Crystal record: Mg4AlGaO7 (P63/mmc)

Mg4AlGaO7 was derived from Zn4InGaO7 (P63/mmc) by replacing In by Al, then replacing Zn by Mg.

VASP relaxed the cell in r2SCAN, with PBE PAW potentials (O, Mg, Al, Ga_d), a 520 eV cutoff, Gaussian smearing of 0.1 eV. That geometry also served for the hybrid HSE06 (VASP). A copy was also relaxed with PBEsol (VASP).

Computing times, on virtual CPUs of a shared AMD EPYC server
Method | k-points | One run
r2SCAN (VASP) | 11×11×1 | 2.6 min on 8 CPUs
PBEsol (VASP) | 11×11×1 | 2 min on 4 CPUs
revTPSS (VASP) | 11×11×1 | 28 min on 4 CPUs
MGGAC (VASP) | 11×11×1 | 7.9 min on 2 CPUs
ωB97X (VASP) | 5×5×1 | 17 min on 16 CPUs
HSE06 (VASP) | 10×10×1 | 41 min on 16 CPUs
One run is the wall time to compute the 26-atom cell from scratch, at fixed geometry with those k-points, plus any analysis of its bands, orbitals and charges, which differs between methods. HSE06 (VASP) takes its exact exchange from every second k-point along each axis. Semilocal runs correct the energies, forces and stresses of ωB97X (VASP) for a coarse k-mesh, and a single run's time leaves them out.

Property | r2SCAN | HSE06 | PBEsol
Band gap (eV) | 3.66 | 4.74 | 2.95
Formation energy (eV/atom) | −2.776 | n/a | −2.580
Volume per atom (Å³) | 10.94 | n/a | 11.02
Harmonic-mean electron mass (m_e) | 0.409 | n/a | 0.352
Harmonic-mean hole mass (m_e) | 5.83 | n/a | 5.82

In r2SCAN the gap is indirect; the valence edge is mainly O p. ωB97X typically makes a semiconductor's gap 4.2 eV too wide. The hybrid ωB97X in the program VASP disagrees on the band gap, giving 9.92 eV.

At 0 K, the machine-learned potential SevenNet-0 finds no imaginary vibration at the zone centre.

The crystal is hexagonal, P63/mmc (No. 194), with a = 3.189 Å, c = 32.287 Å. Its sites are O 2b (0, 0, 1/4), 4e (0, 0, 0.1092), 4f (1/3, 2/3, 0.0279), 4f (1/3, 2/3, 0.1886); Mg 4e (0, 0, 0.1699), 4f (1/3, 2/3, 0.0889); Ga 2c (1/3, 2/3, 1/4); Al 2a (0, 0, 0). Mg has 4 O at 1.94 to 1.97 Å; Al has 6 O at 2.05 Å; Ga has 5 O at 1.84 to 1.98 Å.